Ba3V2O8 (R-3m)

The starting structure is Materials Project mp-19365.

VASP relaxed the atoms and the lattice in PBE+U, with PBE PAW potentials (O, V_pv, Ba_sv_GW), a 520 eV cutoff, Gaussian smearing of 0.05 eV, U = 3.25 eV on V d and 5×5×5 k-points along the computed cell's own vectors. r2SCAN was run once at that geometry, with no U, from the same starting spins. The spins are collinear and spin–orbit coupling is left out, so no moment has an orbital part. An atom's moment is the part within a sphere round it, so the atoms' moments needn't add up to the cell's.

Computing times, on virtual CPUs of a shared Intel Xeon server
Method | k-points | Work | Runs | Total CPU time
PBE+U (VASP) | 5×5×5 | 1 cell of 13 atoms, relaxed | 5 | 2.6 h
r2SCAN (VASP) | 5×5×5 | 1 cell of 13 atoms, fixed geometry | 1 | 24 min
A total includes any relaxation, mostly from another method's geometry, and further runs for band edges, spin states, other properties or references, whose cells and meshes can differ.

The PBE+U formation energy is against the pure elements, each relaxed by the same method but with no U on V. It includes the fitted corrections of Wang et al. (2021) that the Materials Project uses: −0.687 eV for each O and −1.700 eV for each V. In a test on known compounds, such values lay typically 0.05 eV per atom from measured enthalpies, and over 0.18 in one case of ten. It doesn't show whether the crystal is stable against other compounds.

The crystal is trigonal, R-3m (No. 166, hexagonal axes), with a = 5.881 Å, c = 21.433 Å. These and the sites are of the conventional cell, and the computed one has 13 atoms.

Element | Site | Position | Spin moment in PBE+U (μB) | Spin moment in r2SCAN (μB)
O | 6c | 0, 0, 0.3263 | 0.00 | 0.00
O | 18h | 0.1715, 0.3429, 0.1009 | 0.00 | 0.00
V | 6c | 0, 0, 0.4069 | 0.00 | 0.00
Ba | 6c | 0, 0, 0.2049 | 0.00 | 0.00
Ba | 3a | 0, 0, 0 | 0.00 | 0.00

Property | Method and value
Net spin moment of the 13-atom cell | PBE+U gives 0.00 μB, r2SCAN gives 0.01 μB
Formation energy | PBE+U gives −3.050 eV/atom
Volume | PBE+U gives 16.46 Å³ per atom

In PBE+U the state given has no atom with a moment of 0.1 μB or more, and a gap at the computed k-points. Its spins started with sizes of 3 μB on V. The crystal was first relaxed from a start with parallel spins, and two other patterns of signs were then tried at that geometry. Both ended with much the same moments as the first. An order that wasn't tried may lie lower. The relaxation kept the symmetry of the atoms and their starting spins. Any distortions of under 0.02 Å were then averaged out.

The measured lattice constant a is 5.7733 Å (Mugavero et al., 2008; the middle of 3 reports), while PBE+U gives 5.881 Å. The measured lattice constant c is 21.321 Å (Kuang et al., 2008; the middle of 3 reports), while PBE+U gives 21.433 Å.